Orthorhombic NaLi2O9 from first principles

This crystal was built from LiO3 (Imm2) by replacing 33.3% of the Li by Na in an ordered pattern.

The geometry is from r2SCAN (our DFT code, 500 eV cutoff) under symmetry constraints. Values from the hybrid HSE06 (our DFT code), PBEsol (our DFT code) and the machine-learned potential SevenNet-0 follow a separate relaxation.

Computing times, on virtual CPUs of a shared AMD EPYC server
Method | k-points | One run
r2SCAN (our DFT code) | 8×8×8 | 85 s on 1 CPU
PBEsol (our DFT code) | 8×8×8 | 49 s on 1 CPU
r2SCAN (our DFT code, second run) | 8×8×8 | 62 s on 1 CPU
HSE06 (our DFT code) | 8×8×8 | 72 s on 8 CPUs
SevenNet-0 | n/a | under 1 s on 1 CPU
One run is the wall time to compute the 12-atom cell from scratch, at fixed geometry with those k-points, plus any analysis of its bands, orbitals and charges, which differs between methods.

HSE06 tends to make a metal's bands too wide and its moments too large, so a GGA is often nearer to measurement. The density of states is a broadened average over interpolated bands, and can be 20% or more from the value at the Fermi level itself.

The crystal is orthorhombic, Imm2 (No. 44), with a = 5.054 Å, b = 8.687 Å, c = 5.663 Å. Its sites are Na 2a (0, 0, 0.995); Li 4d (0, 0.336, 0.994); O 2a (0, 0, 0.488), 4d (0, 0.310, 0.518), 4c (0.221, 0, 0.621), 8e (0.282, 0.191, 0.153).

Property | Method and value
Formation energy (eV/atom) | r2SCAN gives −0.601, HSE06 gives −0.413, PBEsol gives −0.663, SevenNet-0 gives −0.646
Volume per atom (Å³) | r2SCAN gives 10.36, HSE06 gives 10.62, PBEsol gives 10.52, SevenNet-0 gives 11.73
Bulk modulus (GPa) | PBEsol gives 38, SevenNet-0 gives 30
Density of states within 0.4 eV of E_F (states/eV per atom) | r2SCAN gives 0.25, HSE06 gives 0.20, PBEsol gives 0.25
Shear modulus (GPa) | PBEsol gives 18, SevenNet-0 gives 9
Debye temperature from elasticity (K) | PBEsol gives 421, SevenNet-0 gives 304

It has no band gap in r2SCAN, and the states at the Fermi level are mainly O p. It has none in HSE06 either. MS0 in the program VASP has no result, as its relaxation didn't settle in 14 steps. SCAN+rVV10 in the program VASP has no result, as its relaxation didn't settle in 14 steps.

At 0 K, r2SCAN finds no imaginary vibration at the zone centre.